Relaxed structures: Mo3Sn

In Mo3Sn, every Mo atom was replaced by Zr, Nb or Re. Each began in the structure of Mo3Sn, and the atoms and the lattice relaxed within its symmetry.

Mo3Sn (Pm-3n), relaxed in rev-vdW-DF2 (VASP):
{"group": "Pm-3n", "cell": {"a": 5.094}, "sites": [["Mo", "6c", 0, 0.5, 0.25], ["Sn", "2a", 0, 0, 0]]}

Zr3Sn (Pm-3n), relaxed in rev-vdW-DF2 (VASP):
{"group": "Pm-3n", "cell": {"a": 5.604}, "sites": [["Sn", "2a", 0, 0, 0], ["Zr", "6c", 0, 0.5, 0.25]]}

Zr3Sn (Pm-3n), relaxed in LAK (VASP):
{"group": "Pm-3n", "cell": {"a": 5.727}, "sites": [["Sn", "2a", 0, 0, 0], ["Zr", "6c", 0, 0.5, 0.25]]}

Zr3Sn (Pm-3n), relaxed in HSE12 (our DFT code):
{"group": "Pm-3n", "cell": {"a": 5.626}, "sites": [["Sn", "2a", 0, 0, 0], ["Zr", "6c", 0, 0.5, 0.25]]}

Nb3Sn (Pm-3n), relaxed in HSE12 (our DFT code):
{"group": "Pm-3n", "cell": {"a": 5.279}, "sites": [["Nb", "6c", 0, 0.5, 0.25], ["Sn", "2a", 0, 0, 0]]}

Re3Sn (Pm-3n), unstable to distortion according to a learned potential, relaxed in PBEsol (our DFT code):
{"group": "Pm-3n", "cell": {"a": 5.023}, "sites": [["Re", "6c", 0, 0.5, 0.25], ["Sn", "2a", 0, 0, 0]]}

Re3Sn (Pm-3n), unstable to distortion according to a learned potential, relaxed in LAK (VASP):
{"group": "Pm-3n", "cell": {"a": 5.082}, "sites": [["Re", "6c", 0, 0.5, 0.25], ["Sn", "2a", 0, 0, 0]]}

Re3Sn (Pm-3n), unstable to distortion according to a learned potential, relaxed in r2SCAN-L (VASP):
{"group": "Pm-3n", "cell": {"a": 5.059}, "sites": [["Re", "6c", 0, 0.5, 0.25], ["Sn", "2a", 0, 0, 0]]}

Re3Sn (Pm-3n), unstable to distortion according to a learned potential, relaxed in HSE06 (our DFT code):
{"group": "Pm-3n", "cell": {"a": 5.025}, "sites": [["Re", "6c", 0, 0.5, 0.25], ["Sn", "2a", 0, 0, 0]]}

Re3Sn (Pm-3n), unstable to distortion according to a learned potential, relaxed in HSE12 (our DFT code):
{"group": "Pm-3n", "cell": {"a": 5.017}, "sites": [["Re", "6c", 0, 0.5, 0.25], ["Sn", "2a", 0, 0, 0]]}

Re3Sn (Pm-3n), unstable to distortion according to a learned potential, relaxed in LDA (SIESTA):
{"group": "Pm-3n", "cell": {"a": 5.011}, "sites": [["Re", "6c", 0, 0.5, 0.25], ["Sn", "2a", 0, 0, 0]]}

Nb3Sn (Pm-3n), held on the lattice of Mo3Sn, relaxed in r2SCAN (our DFT code):
{"group": "Pm-3n", "cell": {"a": 5.093}, "sites": [["Nb", "6c", 0, 0.5, 0.25], ["Sn", "2a", 0, 0, 0]]}

Nb3Sn (Pm-3n), held on the lattice of Mo3Sn, relaxed in PBEsol (our DFT code):
{"group": "Pm-3n", "cell": {"a": 5.062}, "sites": [["Nb", "6c", 0, 0.5, 0.25], ["Sn", "2a", 0, 0, 0]]}

Nb3Sn (Pm-3n), held on the lattice of Mo3Sn, relaxed in LAK (VASP):
{"group": "Pm-3n", "cell": {"a": 5.166}, "sites": [["Nb", "6c", 0, 0.5, 0.25], ["Sn", "2a", 0, 0, 0]]}

Nb3Sn (Pm-3n), held on the lattice of Mo3Sn, relaxed in r2SCAN-L (VASP):
{"group": "Pm-3n", "cell": {"a": 5.113}, "sites": [["Nb", "6c", 0, 0.5, 0.25], ["Sn", "2a", 0, 0, 0]]}

Nb3Sn (Pm-3n), held on the lattice of Mo3Sn, relaxed in HSE06 (our DFT code):
{"group": "Pm-3n", "cell": {"a": 5.067}, "sites": [["Nb", "6c", 0, 0.5, 0.25], ["Sn", "2a", 0, 0, 0]]}

Nb3Sn (Pm-3n), held on the lattice of Mo3Sn, relaxed in HSE12 (our DFT code):
{"group": "Pm-3n", "cell": {"a": 5.059}, "sites": [["Nb", "6c", 0, 0.5, 0.25], ["Sn", "2a", 0, 0, 0]]}

Nb3Sn (Pm-3n), held on the lattice of Mo3Sn, relaxed in LDA (SIESTA):
{"group": "Pm-3n", "cell": {"a": 5.046}, "sites": [["Nb", "6c", 0, 0.5, 0.25], ["Sn", "2a", 0, 0, 0]]}
